Computed properties of Mg2Zn2STe3 (Cm)

The starting structure is that of ZnTe (F-43m), with 1/4 of the Te replaced by S and 1/2 of the Zn replaced by Mg in one ordered arrangement.

How was it computed?
PBEsol: plane-wave DFT (VASP), gave the structure
PBE0@PBE: hybrid DFT (GPAW), at the PBEsol geometry
PET-OMAD-S: machine-learned potential, relaxed for itself

Computing times, on virtual CPUs of a shared server
Method | k-points | One run
PBEsol (VASP) | 6×6×4 | not given
PBE0@PBE (GPAW) | 4×4×2 | 7.4 min on 2 CPUs
PET-OMAD-S | n/a | under 1 s on 1 CPU
One run is the wall time to compute the 8-atom cell from scratch, at fixed geometry with those k-points, plus any analysis of its bands, orbitals and charges, which differs between methods.

Spin-orbit coupling is left out of the properties listed below, though the crystal holds Te. The formation energy's elemental references include the S8 molecule.

What does the calculation predict?
Property | PBEsol | PBE0@PBE | PET-OMAD-S
Band gap (eV) | 1.06 | 2.65 | n/a
Formation energy (eV/atom) | −0.686 | n/a | −0.695
Volume per atom (Å³) | 27.84 | n/a | 27.83
Bulk modulus (GPa) | 47 | n/a | 45
Harmonic-mean electron mass (m_e) | 0.161 | n/a | n/a

In PBEsol the gap is direct; the valence edge is mainly Te p.

What is known of its stability?
At 0 K, PBEsol finds no imaginary vibration at the zone centre.

Where are the atoms?
data_Mg2Zn2STe3
_symmetry_space_group_name_H-M 'Cm'
_symmetry_Int_Tables_number 8
_cell_length_a 14.327
_cell_length_b 4.261
_cell_length_c 7.423
_cell_angle_alpha 90
_cell_angle_beta 100.57
_cell_angle_gamma 90
loop_
_atom_site_label
_atom_site_fract_x
_atom_site_fract_y
_atom_site_fract_z
Mg1 0.1015 0 0.3635
Mg2 0.8803 0 0.6013
S1 0.9282 0 0.2974
Zn1 0.633 0 0.8815
Zn2 0.3813 0 0.1429
Te1 0.6835 0 0.5637
Te2 0.4465 0 0.831
Te3 0.1956 0 0.0687